Relaxed structures: In5Al2As7

One point defect at a time was put into In5Al2As7: Al vacancy (site 2 of 2); In-on-As antisite (site 6 of 7). The perfect cell has 28 atoms. Its lattice was held, and the atoms relaxed.

A neutral Al vacancy (site 2 of 2) in In5Al2As7 (P1), 28-atom cell, relaxed in r2SCAN:
27
Lattice="7.0068 2.1135 -0.0024 -0.0001 8.4542 0.0001 -1.2784 -4.2269 12.6235" pbc="T T T"
In 6.301 4.229 1.336
In 6.324 8.449 1.42
As 3.742 4.173 2.029
As 3.737 8.42 2.111
Al 3.175 2.098 3.22
As 1.033 6.338 3.444
As 0.741 2.124 3.556
In 0.04 -0.079 4.836
In 0 4.323 4.836
As 4.346 6.402 5.012
As 4.441 2.116 5.337
In 3.828 -0.066 6.71
In 3.86 4.344 6.654
As 1.234 -0.008 7.202
As 1.245 4.24 7.18
In 0.611 -2.12 8.641
In 0.607 2.123 8.619
As 5.008 -0.011 9.126
As 4.997 4.245 9.101
Al 4.426 2.119 10.341
Al 4.447 6.341 10.369
As 2.03 -2.13 10.881
As 2.016 2.107 10.867
In 1.278 -0.007 12.29
In 1.315 4.21 12.324
As 5.639 2.129 12.498
As 5.664 6.319 12.518

A neutral Al vacancy (site 2 of 2) in In5Al2As7 (P1), 28-atom cell, relaxed in PBEsol:
27
Lattice="6.9821 2.1052 -0.0001 -0.0065 8.4423 -0.0031 -1.2654 -4.2248 12.5827" pbc="T T T"
In 6.253 4.216 1.342
In 6.289 8.41 1.465
As 3.713 4.269 2.097
As 3.704 8.266 2.215
Al 3.196 2.084 3.151
As 1.125 6.343 3.416
As 0.755 2.127 3.534
In 0.05 -0.085 4.807
In -0.022 4.344 4.782
As 4.275 6.426 4.845
As 4.434 2.124 5.296
In 3.828 4.367 6.577
In 3.824 -0.07 6.655
As 1.223 4.248 7.128
As 1.239 -0.017 7.18
In 0.625 -2.121 8.644
In 0.611 2.128 8.584
As 4.971 4.244 9.029
As 4.988 -0.026 9.081
Al 4.419 2.118 10.296
Al 4.43 6.317 10.343
As 2.007 2.09 10.837
As 2.022 -2.16 10.902
In 1.299 -0.013 12.294
In 1.316 4.157 12.351
As 5.631 2.115 12.463
As 5.632 6.278 12.51

A neutral In-on-As antisite (site 6 of 7) in In5Al2As7 (P1), 28-atom cell, spin-polarized, relaxed in r2SCAN:
28
Lattice="7.0068 2.1135 -0.0024 -0.0001 8.4542 0.0001 -1.2784 -4.2269 12.6235" pbc="T T T"
In 6.376 4.205 1.243
In 6.298 8.485 1.183
As 3.831 4.16 1.946
As 3.751 8.428 1.967
Al 3.207 2.088 3.181
Al 3.442 6.277 3.162
In 0.829 6.384 3.429
As 0.766 2.121 3.498
In -0.059 0.078 4.953
In 0.085 4.188 4.988
As 4.359 2.158 5.335
As 4.477 6.335 5.352
In 3.771 0.016 6.732
In 3.783 4.251 6.81
As 1.197 0.027 7.251
As 1.218 4.205 7.325
In 0.56 -2.095 8.651
In 0.592 2.096 8.731
As 4.967 0.01 9.084
As 4.996 4.223 9.152
Al 4.431 2.095 10.33
Al 4.411 6.365 10.295
As 2.021 -2.11 10.845
As 2.054 2.104 10.904
In 1.296 -0.01 12.244
In 1.293 4.229 12.224
As 5.669 2.103 12.434
As 5.666 6.355 12.378

A neutral In-on-As antisite (site 6 of 7) in In5Al2As7 (P1), 28-atom cell, spin-polarized, relaxed in PBEsol:
28
Lattice="6.9821 2.1052 -0.0001 -0.0065 8.4423 -0.0031 -1.2654 -4.2248 12.5827" pbc="T T T"
In 6.351 4.187 1.235
In 6.259 8.462 1.18
As 3.816 4.14 1.934
As 3.726 8.401 1.967
Al 3.195 2.076 3.172
Al 3.428 6.247 3.157
In 0.823 6.39 3.411
As 0.755 2.114 3.482
In -0.059 0.077 4.936
In 0.096 4.186 4.958
As 4.346 2.157 5.325
As 4.473 6.326 5.341
In 3.762 0.015 6.708
In 3.775 4.249 6.791
As 1.196 0.027 7.226
As 1.217 4.204 7.296
In 0.563 -2.091 8.622
In 0.599 2.096 8.7
As 4.954 0.003 9.05
As 4.987 4.212 9.122
Al 4.423 2.085 10.292
Al 4.394 6.35 10.256
As 2.013 -2.115 10.815
As 2.048 2.096 10.872
In 1.295 -0.015 12.204
In 1.29 4.215 12.188
As 5.648 6.328 12.342
As 5.653 2.09 12.402
